Tetragonal MnPt7 from first principles

This crystal was derived from MnFe7 (I4/mmm) by replacing Fe by Pt.

How was it computed?
The geometry is from PBEsol (VASP, 500 eV cutoff) under symmetry constraints. Single-point runs followed with r2SCAN (VASP). Values from the machine-learned potential PET-OMat-S follow a separate relaxation.

Computing times, on virtual CPUs of a shared AMD EPYC server
Method | k-points | One run
PBEsol (VASP) | 9×9×9 | not given
OFR2 (VASP) | 9×9×9 | not given
r2SCAN (VASP) | 9×9×9 | not given
PET-OMat-S | n/a | under 1 s on 1 CPU
PBEsol+DMFT (w2dynamics) | 10×10×10 | 9.9 min on 8 CPUs
One run is the wall time to compute the 8-atom cell from scratch, at fixed geometry with those k-points, plus any analysis of its bands, orbitals and charges, which differs between methods. DMFT's k-points and times are for primitive cells, which can have fewer atoms, and one run covers its bands and all the iterations of its loop.

The cell's proportions changed by 42% as it relaxed. The formation energy's elemental references include antiferromagnetic fcc Mn. The density of states is a broadened average over interpolated bands, and can be 20% or more from the value at the Fermi level itself. The spins were started parallel, and another order may lie lower.

Where are the atoms?
Tetragonal, I4/mmm (No. 139), with a = 3.891 Å, c = 15.600 Å
Mn 2a (0, 0, 0)
Pt 2b (0, 0, 1/2), 4e (0, 0, 0.2534), 8g (0, 1/2, 0.1214)

What does the calculation predict?
Property | PBEsol | PET-OMat-S | r2SCAN
Formation energy (eV/atom) | −0.169 | −0.196 | n/a
Spin moment per atom (μB) | 0.55 | n/a | 0.65
Volume per atom (Å³) | 14.76 | 15.39 | n/a
Bulk modulus (GPa) | n/a | 193 | n/a
Density of states at E_F (states/eV per atom) | 1.14 | n/a | 0.95

It has no band gap in PBEsol, and the states at the Fermi level are mainly Pt d. Dynamical mean-field theory (PBEsol+DMFT in w2dynamics; U = 6 eV and J = 0.76 eV on Mn d) describes the paramagnet at 600 K. Such results depend on U and J. The paramagnet is a metal whose carriers scatter off the localised d electrons of Mn, so no mass enhancement is given. It has unscreened d moments of up to 3.9 μB.

What is known of its stability?
At 0 K, PET-OMat-S finds no imaginary vibration in a supercell of 32 atoms.